Relaxed structures: TaS2

A second layer was laid on a sheet of TaS2, in different stackings. The atoms and the in-plane lattice relaxed, and the threefold axis kept the layers from sliding.

A sheet of TaS2, relaxed in PBE+D3(BJ) (VASP):
3
Lattice="3.3439 0 0 -1.6719 2.8959 0 0 0 16.0921" pbc="T T F"
S 0 1.931 6.505
Ta 0 0 8.046
S 1.672 0.965 9.588

A sheet of TaS2, two layers, parallel, S over S, relaxed in PBE+D3(BJ) (VASP):
6
Lattice="3.3371 0 0 -1.6686 2.89 0 0 0 22.8734" pbc="T T F"
S 0 0 6.706
Ta 1.669 0.963 8.254
S 0 1.927 9.792
S 0 1.927 13.081
Ta 0 0 14.62
S 1.669 0.963 16.168

A sheet of TaS2, two layers, parallel, S over Ta, relaxed in PBE+D3(BJ) (VASP):
6
Lattice="3.3361 0 0 -1.6681 2.8892 0 0 0 22.1734" pbc="T T F"
S 0 0 6.557
Ta 1.668 0.963 8.104
S 0 1.926 9.644
S 1.668 0.963 12.529
Ta 0 1.926 14.069
S 0 0 15.617

A sheet of TaS2, two layers, parallel, S over a deeper S, relaxed in PBE+D3(BJ) (VASP):
6
Lattice="3.3357 0 0 -1.6679 2.8888 0 0 0 22.1734" pbc="T T F"
S 0 0 6.636
Ta 1.668 0.963 8.185
S 0 1.926 9.724
S 0 0 12.449
Ta 1.668 0.963 13.988
S 0 1.926 15.537

A sheet of TaS2, two layers, turned 180°, S over S, relaxed in PBE+D3(BJ) (VASP):
6
Lattice="3.3371 0 0 -1.6685 2.89 0 0 0 22.8734" pbc="T T F"
S 0 0 6.705
Ta 1.669 0.963 8.253
S 0 1.927 9.792
S 0 1.927 13.082
Ta 1.669 0.963 14.62
S 0 0 16.169
